Relaxed structures: ZrP

In ZrP, a fraction x of the P atoms was replaced by N. Every composition used one cell of 8 atoms with 4 of these sites, and the atoms and the lattice relaxed.

Zr2PN (P4/mmm), relaxed in PBEsol (VASP):
{"group": "P4/mmm", "cell": {"a": 3.491, "c": 4.937}, "sites": [["N", "1a", 0, 0, 0], ["P", "1d", 0.5, 0.5, 0.5], ["Zr", "1b", 0, 0, 0.5], ["Zr", "1c", 0.5, 0.5, 0]]}

Zr4PN3 (Pm-3m), relaxed in LDA (GPAW):
{"group": "Pm-3m", "cell": {"a": 4.714}, "sites": [["N", "3d", 0, 0, 0.5], ["P", "1b", 0.5, 0.5, 0.5], ["Zr", "1a", 0, 0, 0], ["Zr", "3c", 0, 0.5, 0.5]]}
